NbWTi2Si4 (Pmm2)

The starting structure is that of TiSi (Pmm2), with 1/4 of the Ti replaced by W and 1/4 of the Ti replaced by Nb in one ordered arrangement.

Method
Our DFT code relaxed the cell in r2SCAN, with our DFT code's soft PAW datasets, plane waves to 500 eV, Gaussian smearing of 0.1 eV. That geometry also served for the hybrid HSE06 (our DFT code). A copy was also relaxed with PBEsol (our DFT code).

Computing times, on virtual CPUs of a shared AMD EPYC server
Method | k-points | One run
r2SCAN (our DFT code) | 13×5×8 | 94 s on 1 CPU
r2SCAN (VASP) | 13×5×8 | not given
PBEsol (our DFT code) | 13×5×8 | 66 s on 1 CPU
r2SCAN+D3(BJ)+SOC (our DFT code) | 13×5×8 | 2.2 min on 2 CPUs
HSE06 (our DFT code) | 11×4×7 | 1.7 min on 4 CPUs
HISS (our DFT code) | 11×4×7 | 1.9 min on 4 CPUs
PBEsol+DMFT (w2dynamics) | 12×8×4 | not given
One run is the wall time to compute the 8-atom cell from scratch, at fixed geometry with those k-points, plus any analysis of its bands, orbitals and charges, which differs between methods. DMFT's k-points and times are for primitive cells, which can have fewer atoms, and one run covers its bands and all the iterations of its loop.

HSE06 tends to make a metal's bands too wide and its moments too large, so a GGA is often nearer to measurement. The density of states is a broadened average over interpolated bands, and can be 20% or more from the value at the Fermi level itself.

Structure
The crystal is orthorhombic (Pmm2). Its primitive cell in JSON:
{"lattice_angstrom": [[3.0088, 0.0, 0.0], [0.0, 8.0535, 0.0], [0.0, 0.0, 4.9917]], "species": ["Si", "Si", "Si", "Si", "Ti", "Ti", "Nb", "W"], "fractional": [[0.0, 0.7457, 0.6219], [0.0, 0.2543, 0.6219], [0.5, 0.2485, 0.1379], [0.5, 0.7515, 0.1379], [0.5, 0.0, 0.4742], [0.0, 0.0, 0.9691], [0.0, 0.5, 0.9711], [0.5, 0.5, 0.4719]]}

Stability
At 0 K, PBEsol finds an imaginary vibration in a supercell of 192 atoms, which may only come from too few k-points.

Properties
Property | r2SCAN | HSE06 | PBEsol
Formation energy (eV/atom) | −0.305 | n/a | −0.412
Volume per atom (Å³) | 15.12 | n/a | 14.87
Density of states at E_F (states/eV per atom) | 0.49 | 0.40 | 0.52
Highest phonon at Γ (cm⁻¹) | n/a | n/a | 427

It has no band gap in r2SCAN, and the states at the Fermi level are mainly Ti d and Nb d. It has none in HSE06 or HISS either. Dynamical mean-field theory (PBEsol+DMFT in w2dynamics; U = 3 eV and J = 0.48 eV on Nb d; U = 3.7 eV and J = 0.57 eV on Ti d) describes the paramagnet at 600 K. Such results depend on U and J. The paramagnet is a Fermi liquid. It has a mass enhancement of 1.1 and no large unscreened d moment.